Relaxed structures: CdSnO3

In CdSnO3, every Sn atom was replaced by Si or Hf. Each began in the structure of CdSnO3, and the atoms and the lattice relaxed within its symmetry.

CdSiO3 (Cm), unstable to distortion according to a learned potential, relaxed in PBEsol (VASP):
{"group": "Cm", "cell": {"a": 15.067, "b": 2.87, "c": 5.123, "beta": 94.89}, "sites": [["Cd", "2a", 0.0622, 0, 0.8336], ["Cd", "2a", 0.2976, 0, 0.8027], ["O", "2a", 0.0711, 0.5, 0.148], ["O", "2a", 0.156, 0, 0.5244], ["O", "2a", 0.2098, 0, 0.1098], ["O", "2a", 0.2962, 0.5, 0.4537], ["O", "2a", 0.395, 0.5, 0.0216], ["O", "2a", 0.4399, 0, 0.4721], ["Si", "2a", 0.176, 0.5, 0.2984], ["Si", "2a", 0.3962, 0.5, 0.3357]]}

CdHfO3 (Cm), relaxed in PBEsol (VASP):
{"group": "Cm", "cell": {"a": 13.477, "b": 3.261, "c": 5.586, "beta": 90.69}, "sites": [["Cd", "2a", 0.0438, 0, 0.8362], ["Cd", "2a", 0.3181, 0, 0.7872], ["Hf", "2a", 0.1828, 0.5, 0.2795], ["Hf", "2a", 0.4548, 0.5, 0.3369], ["O", "2a", 0.0315, 0.5, 0.1564], ["O", "2a", 0.1227, 0, 0.4745], ["O", "2a", 0.1937, 0, 0.0439], ["O", "2a", 0.3074, 0.5, 0.4777], ["O", "2a", 0.3819, 0.5, 0.0268], ["O", "2a", 0.4632, 0, 0.581]]}
